Orthorhombic W2Pd3Pt3 from first principles

This crystal was derived from WPd3 (I4/mmm) by replacing 50% of the Pd by Pt in an ordered pattern.

How was it computed?
We optimised the atoms and lattice with plane-wave r2SCAN in VASP, keeping the symmetry. We then ran the hybrid HSE06 (VASP) on the result. For comparison we relaxed it with PBEsol (VASP) and the machine-learned potential MACE-MPA-0.

Computing times, on virtual CPUs of a shared AMD EPYC server
Method | k-points | One run
r2SCAN (VASP) | 8×8×6 | not given
r2SCAN (GPAW) | 8×8×6 | 7.3 min on 8 CPUs
PBEsol (VASP) | 8×8×6 | not given
HSE06 (VASP) | 6×6×6 | not given
HSE03 (VASP) | 6×6×6 | not given
MACE-MPA-0 | n/a | under 1 s on 1 CPU
One run is the wall time to compute the 8-atom cell from scratch, at fixed geometry with those k-points, plus any analysis of its bands, orbitals and charges, which differs between methods. HSE06 (VASP) takes its exact exchange from every second k-point along each axis. HSE03 (VASP) takes its exact exchange from every second k-point along each axis.

HSE06 tends to make a metal's bands too wide and its moments too large, so a GGA is often nearer to measurement. The density of states is a broadened average over interpolated bands, and can be 20% or more from the value at the Fermi level itself.

Where are the atoms?
The crystal is orthorhombic (C222). Its primitive cell in extended XYZ format, in Å:
8
Lattice="-1.9267 1.9267 4.0518 1.9267 -1.9267 4.0518 3.858 3.858 0" pbc="T T T"
Pt 3.838 3.838 4.052
Pt 1.949 1.949 0
Pt 0.001 1.928 2.026
Pd 3.857 1.93 2.026
Pd 1.928 0.001 2.026
Pd 1.93 3.857 2.026
W 0.018 0.018 0
W 1.911 1.911 4.052

What is known of its stability?
At 0 K, MACE-MPA-0 finds no imaginary vibration in a supercell of 64 atoms. Its r2SCAN energy of mixing from WPd3 and WPt3 in the I4/mmm structure is −27 meV/atom.

What does the calculation predict?
Property | Method and value
Formation energy (eV/atom) | r2SCAN gives −0.150, PBEsol gives −0.195, MACE-MPA-0 gives −0.160
Volume per atom (Å³) | r2SCAN gives 15.06, PBEsol gives 14.77, MACE-MPA-0 gives 15.34
Bulk modulus (GPa) | MACE-MPA-0 gives 262
Density of states within 0.4 eV of E_F (states/eV per atom) | r2SCAN gives 0.57, HSE06 gives 0.40, PBEsol gives 0.61

It has no band gap in r2SCAN, and the states at the Fermi level are mainly W d and Pt d. It has none in HSE06 or HSE03 either.